Relaxed structures: YGe2InTe5

One point defect at a time was put into YGe2InTe5: Ge vacancy (site 1 of 2); Te vacancy (next to 3 Ge and 3 Y). The perfect cell has 36 atoms. Its lattice was held, and the atoms relaxed.

A neutral Ge vacancy (site 1 of 2) in YGe2InTe5 (P3m1), 36-atom cell, relaxed in rev-vdW-DF2 (VASP):
{"group": "P3m1", "cell": {"a": 8.553, "c": 17.127}, "sites": [["Ge", "1c", "2/3", "1/3", 0.0875], ["Ge", "3d", 0.0054, 0.5027, 0.9053], ["Ge", "3d", 0.1644, 0.3287, 0.1047], ["In", "1b", "1/3", "2/3", 0.3149], ["In", "3d", 0.3361, 0.168, 0.3212], ["Te", "1a", 0, 0, 0.1983], ["Te", "1a", 0, 0, 0.5861], ["Te", "1b", "1/3", "2/3", 0.0001], ["Te", "1c", "2/3", "1/3", 0.4101], ["Te", "1c", "2/3", "1/3", 0.7975], ["Te", "3d", 0.0011, 0.5006, 0.1991], ["Te", "3d", 0.1676, 0.3352, 0.4062], ["Te", "3d", 0.1686, 0.3372, 0.7975], ["Te", "3d", 0.3353, 0.1677, 0.0005], ["Te", "3d", 0.5018, 0.0036, 0.585], ["Y", "1b", "1/3", "2/3", 0.6846], ["Y", "3d", 0.3317, 0.1658, 0.6859]]}

A neutral Te vacancy (next to 3 Ge and 3 Y) in YGe2InTe5 (P3m1), 36-atom cell, relaxed in rev-vdW-DF2 (VASP):
{"group": "P3m1", "cell": {"a": 8.553, "c": 17.127}, "sites": [["Ge", "1a", 0, 0, 0.1066], ["Ge", "1b", "1/3", "2/3", 0.9057], ["Ge", "3d", 0.0009, 0.5005, 0.1084], ["Ge", "3d", 0.3236, 0.1618, 0.9062], ["In", "1c", "2/3", "1/3", 0.3196], ["In", "3d", 0.1648, 0.3296, 0.3248], ["Te", "1a", 0, 0, 0.4131], ["Te", "1b", "1/3", "2/3", 0.1961], ["Te", "1b", "1/3", "2/3", 0.5774], ["Te", "1c", "2/3", "1/3", 0.9891], ["Te", "3d", 0.0035, 0.5017, 0.7939], ["Te", "3d", 0.167, 0.334, 0.9969], ["Te", "3d", 0.3283, 0.1642, 0.588], ["Te", "3d", 0.3309, 0.1655, 0.1969], ["Te", "3d", 0.5023, 0.0047, 0.4079], ["Y", "1c", "2/3", "1/3", 0.6843], ["Y", "3d", 0.1738, 0.3476, 0.6803]]}
